Relaxed structures: Ag2Cu

One point defect at a time was put into Ag2Cu: Cu vacancy; N interstitial. The perfect cell has 24 atoms. Its lattice was held, and the atoms relaxed.

Ag2Cu (P4/mmm), relaxed in r2SCAN:
{"group": "P4/mmm", "cell": {"a": 2.841, "c": 11.418}, "sites": [["Ag", "1a", 0, 0, 0], ["Ag", "1d", 0.5, 0.5, 0.5], ["Ag", "2h", 0.5, 0.5, 0.1856], ["Cu", "2g", 0, 0, 0.3426]]}

Ag2Cu (P4/mmm), relaxed in PBEsol:
{"group": "P4/mmm", "cell": {"a": 2.813, "c": 11.308}, "sites": [["Ag", "1a", 0, 0, 0], ["Ag", "1d", 0.5, 0.5, 0.5], ["Ag", "2h", 0.5, 0.5, 0.1844], ["Cu", "2g", 0, 0, 0.342]]}

A neutral Cu vacancy in Ag2Cu (P4/mmm), 24-atom cell, relaxed in r2SCAN (doubtful: the cell, or its vacuum, may be too small for this result):
{"group": "I4mm", "cell": {"a": 5.682, "c": 22.835}, "sites": [["Ag", "2a", 0, 0, 0.0013], ["Ag", "2a", 0, 0, 0.5002], ["Ag", "4b", 0, 0.5, 0.0013], ["Ag", "8c", 0.2477, 0.2477, 0.0949], ["Ag", "8c", 0.2478, 0.2478, 0.2482], ["Ag", "8c", 0.2497, 0.2497, 0.907], ["Cu", "2a", 0, 0, 0.3277], ["Cu", "2a", 0, 0, 0.6715], ["Cu", "2a", 0, 0, 0.8277], ["Cu", "4b", 0, 0.5, 0.1715], ["Cu", "4b", 0, 0.5, 0.3274]]}

A neutral Cu vacancy in Ag2Cu (P4/mmm), 24-atom cell, relaxed in PBEsol (doubtful: the cell, or its vacuum, may be too small for this result):
{"group": "I4mm", "cell": {"a": 5.627, "c": 22.615}, "sites": [["Ag", "2a", 0, 0, 0.0012], ["Ag", "2a", 0, 0, 0.5004], ["Ag", "4b", 0, 0.5, 0.0013], ["Ag", "8c", 0.2477, 0.2477, 0.2482], ["Ag", "8c", 0.2478, 0.2478, 0.0942], ["Ag", "8c", 0.2497, 0.2497, 0.9077], ["Cu", "2a", 0, 0, 0.3281], ["Cu", "2a", 0, 0, 0.6711], ["Cu", "2a", 0, 0, 0.8279], ["Cu", "4b", 0, 0.5, 0.1711], ["Cu", "4b", 0, 0.5, 0.3277]]}

A neutral N interstitial in Ag2Cu (P4/mmm), 24-atom cell, relaxed in r2SCAN:
{"group": "I4mm", "cell": {"a": 5.682, "c": 22.835}, "sites": [["Ag", "2a", 0, 0, 0.1554], ["Ag", "2a", 0, 0, 0.317], ["Ag", "2a", 0, 0, 0.5118], ["Ag", "2a", 0, 0, 0.6392], ["Ag", "2a", 0, 0, 0.8369], ["Ag", "2a", 0, 0, 0.9817], ["Ag", "4b", 0, 0.5, 0.1464], ["Ag", "4b", 0, 0.5, 0.33], ["Ag", "4b", 0, 0.5, 0.4926], ["Ag", "8c", 0.2413, 0.2413, 0.7375], ["Cu", "8c", 0.2237, 0.2237, 0.0706], ["Cu", "8c", 0.2411, 0.2411, 0.4111], ["N", "2a", 0, 0, 0.4144]]}

A neutral N interstitial in Ag2Cu (P4/mmm), 24-atom cell, relaxed in PBEsol:
{"group": "I4mm", "cell": {"a": 5.627, "c": 22.615}, "sites": [["Ag", "2a", 0, 0, 0.1551], ["Ag", "2a", 0, 0, 0.3176], ["Ag", "2a", 0, 0, 0.5104], ["Ag", "2a", 0, 0, 0.6401], ["Ag", "2a", 0, 0, 0.8356], ["Ag", "2a", 0, 0, 0.9828], ["Ag", "4b", 0, 0.5, 0.1471], ["Ag", "4b", 0, 0.5, 0.3296], ["Ag", "4b", 0, 0.5, 0.4925], ["Ag", "8c", 0.242, 0.242, 0.7375], ["Cu", "8c", 0.226, 0.226, 0.0709], ["Cu", "8c", 0.2424, 0.2424, 0.4108], ["N", "2a", 0, 0, 0.4139]]}
